Ta3Mo3Al2C4 (P3m1)

This crystal was built from Ta3Nb3Al2C4 (P3m1; itself made from Ta3AlC2 by substitution) by replacing Nb by Mo.

We optimised the atoms and lattice with plane-wave PBEsol in VASP, keeping the symmetry. For comparison we relaxed it with the machine-learned potential MACE-MPA-0.

Computing times, on virtual CPUs of a shared server
Method | k-points | One run
PBEsol (VASP) | 12×12×2 | 3.7 min on 2 CPUs
r2SCAN (VASP) | 12×12×2 | 11 min on 2 CPUs
MACE-MPA-0 | n/a | under 1 s on 1 CPU
One run is the wall time to compute the 12-atom cell from scratch, at fixed geometry with those k-points, plus any analysis of its bands, orbitals and charges, which differs between methods.

The density of states is a broadened average over interpolated bands, and can be 20% or more from the value at the Fermi level itself. The formation energy's elemental references include diamond-cubic C.

data_Ta3Mo3Al2C4
_symmetry_space_group_name_H-M 'P3m1'
_symmetry_Int_Tables_number 156
_cell_length_a 3.054
_cell_length_b 3.054
_cell_length_c 18.786
_cell_angle_alpha 90
_cell_angle_beta 90
_cell_angle_gamma 120
loop_
_atom_site_label
_atom_site_fract_x
_atom_site_fract_y
_atom_site_fract_z
C1 0.6667 0.3333 0.4294
C2 0.6667 0.3333 0.0682
C3 0.3333 0.6667 0.5671
C4 0.3333 0.6667 0.9279
Al1 0 0 0.2549
Al2 0 0 0.7519
Mo1 0.3333 0.6667 0.3689
Mo2 0.6667 0.3333 0.8667
Mo3 0 0 0.4996
Ta1 0.3333 0.6667 0.1358
Ta2 0.6667 0.3333 0.631
Ta3 0 0 0.9987

At 0 K, MACE-MPA-0 finds no imaginary vibration in a supercell of 48 atoms.

Property | Method and value
Formation energy (eV/atom) | PBEsol gives −0.356, MACE-MPA-0 gives −0.368
Volume per atom (Å³) | PBEsol gives 12.64, MACE-MPA-0 gives 12.77
Bulk modulus (GPa) | MACE-MPA-0 gives 220
Density of states within 0.4 eV of E_F (states/eV per atom) | PBEsol gives 0.49

It has no band gap in PBEsol, and the states at the Fermi level are mainly Mo d and Ta d. All-electron PBEsol in the program Elk has no result, as it failed a test of convergence.